Relaxed structures: Nb5Te4

Biaxial strain was applied to Nb5Te4 in the (001) plane. Positive strain is tensile. The atoms and the rest of the lattice relaxed, so that the only stress is the imposed one.

Nb5Te4 (I4/m), relaxed in r2SCAN (VASP):
{"group": "I4/m", "cell": {"a": 10.371, "c": 3.705}, "sites": [["Nb", "2a", 0, 0, 0], ["Nb", "8h", 0.118, 0.8127, 0.5], ["Te", "8h", 0.0622, 0.2843, 0]]}

Nb5Te4 (I4/m), -1% biaxial strain in the (001) plane, relaxed in r2SCAN (VASP):
{"group": "I4/m", "cell": {"a": 10.268, "c": 3.752}, "sites": [["Nb", "2a", 0, 0, 0], ["Nb", "8h", 0.118, 0.8145, 0.5], ["Te", "8h", 0.0611, 0.2854, 0]]}

Nb5Te4 (I4/m), -1% biaxial strain in the (001) plane, relaxed in PBEsol (VASP):
{"group": "I4/m", "cell": {"a": 10.167, "c": 3.663}, "sites": [["Nb", "2a", 0, 0, 0], ["Nb", "8h", 0.1224, 0.8118, 0.5], ["Te", "8h", 0.0569, 0.2877, 0]]}

Nb5Te4 (I4/m), -0.5% biaxial strain in the (001) plane, relaxed in r2SCAN (VASP):
{"group": "I4/m", "cell": {"a": 10.32, "c": 3.723}, "sites": [["Nb", "2a", 0, 0, 0], ["Nb", "8h", 0.1182, 0.8132, 0.5], ["Te", "8h", 0.0615, 0.2849, 0]]}

Nb5Te4 (I4/m), -0.5% biaxial strain in the (001) plane, relaxed in PBEsol (VASP):
{"group": "I4/m", "cell": {"a": 10.218, "c": 3.644}, "sites": [["Nb", "2a", 0, 0, 0], ["Nb", "8h", 0.122, 0.8113, 0.5], ["Te", "8h", 0.0578, 0.2871, 0]]}

Nb5Te4 (I4/m), +0.5% biaxial strain in the (001) plane, relaxed in r2SCAN (VASP):
{"group": "I4/m", "cell": {"a": 10.424, "c": 3.688}, "sites": [["Nb", "2a", 0, 0, 0], ["Nb", "8h", 0.1177, 0.8122, 0.5], ["Te", "8h", 0.063, 0.2837, 0]]}

Nb5Te4 (I4/m), +0.5% biaxial strain in the (001) plane, relaxed in PBEsol (VASP):
{"group": "I4/m", "cell": {"a": 10.321, "c": 3.61}, "sites": [["Nb", "2a", 0, 0, 0], ["Nb", "8h", 0.1214, 0.8103, 0.5], ["Te", "8h", 0.0594, 0.286, 0]]}

Nb5Te4 (I4/m), +1% biaxial strain in the (001) plane, relaxed in r2SCAN (VASP):
{"group": "I4/m", "cell": {"a": 10.476, "c": 3.67}, "sites": [["Nb", "2a", 0, 0, 0], ["Nb", "8h", 0.1174, 0.8118, 0.5], ["Te", "8h", 0.0637, 0.2832, 0]]}

Nb5Te4 (I4/m), +1% biaxial strain in the (001) plane, relaxed in PBEsol (VASP):
{"group": "I4/m", "cell": {"a": 10.372, "c": 3.594}, "sites": [["Nb", "2a", 0, 0, 0], ["Nb", "8h", 0.121, 0.8099, 0.5], ["Te", "8h", 0.0602, 0.2854, 0]]}

Nb5Te4 (I4/m), +1% biaxial strain in the (001) plane, other dimensions held, relaxed in r2SCAN (VASP):
{"group": "I4/m", "cell": {"a": 10.476, "c": 3.705}, "sites": [["Nb", "2a", 0, 0, 0], ["Nb", "8h", 0.1162, 0.8129, 0.5], ["Te", "8h", 0.0644, 0.2827, 0]]}

Nb5Te4 (I4/m), +1% biaxial strain in the (001) plane, other dimensions held, relaxed in PBEsol (VASP):
{"group": "I4/m", "cell": {"a": 10.372, "c": 3.626}, "sites": [["Nb", "2a", 0, 0, 0], ["Nb", "8h", 0.1204, 0.8105, 0.5], ["Te", "8h", 0.0605, 0.2848, 0]]}
